Crystal record: K2AgMnBr6 (C2/m)

The starting structure is a calculated one from the Open Quantum Materials Database.

How was it computed?
VASP relaxed the cell in r2SCAN, with PBE PAW potentials (K_sv, Mn_pv, Br, Ag), a 500 eV cutoff, Gaussian smearing of 0.02 eV. A copy was also relaxed with PBEsol (VASP).

Computing times, on virtual CPUs of a shared Intel Xeon server
Method | k-points | One run
r2SCAN (VASP) | 4×4×4 | not given
r2SCAN (GPAW) | 4×4×4 | 4.1 min on 8 CPUs
PBEsol (VASP) | 4×4×4 | not given
MGGAC (VASP) | 4×4×4 | not given
LAK (VASP) | 4×4×4 | not given
HSE06 (VASP) | 2×2×2 | not given
One run is the wall time to compute the 10-atom cell from scratch, at fixed geometry with those k-points, plus any analysis of its bands, orbitals and charges, which differs between methods.

The formation energy's elemental references include the Br2 molecule and antiferromagnetic fcc Mn. The spins were started parallel.

Where are the atoms?
The crystal is monoclinic (C2/m). Its primitive cell in JSON:
{"lattice_angstrom": [[6.3881, -3.7194, -0.0078], [6.3881, 3.7194, -0.0078], [-4.3667, 0.0, 6.2088]], "species": ["K", "K", "Mn", "Br", "Br", "Br", "Br", "Br", "Br", "Ag"], "fractional": [[0.2476, 0.2476, 0.7412], [0.7524, 0.7524, 0.2588], [0.5, 0.5, 0.5], [0.2551, 0.2551, 0.1835], [0.7449, 0.7449, 0.8165], [0.7804, 0.2966, 0.3018], [0.2196, 0.7034, 0.6982], [0.7034, 0.2196, 0.6982], [0.2966, 0.7804, 0.3018], [0.0, 0.0, 0.0]]}

K has 5 Br at 3.30 to 3.44 Å; Mn has 6 Br at 2.57 to 2.63 Å; Ag has 6 Br at 2.71 to 2.81 Å.

What does the calculation predict?
Property | r2SCAN | PBEsol
Formation energy (eV/atom) | −1.405 | −1.163
Spin moment per atom (μB) | 0.40 | 0.40
Volume per atom (Å³) | 29.48 | 28.24

It has no band gap in r2SCAN. The hybrid CAM-B3LYP in the program VASP has no result, as it ends with partly filled bands, in which exact exchange at long range can trap a run.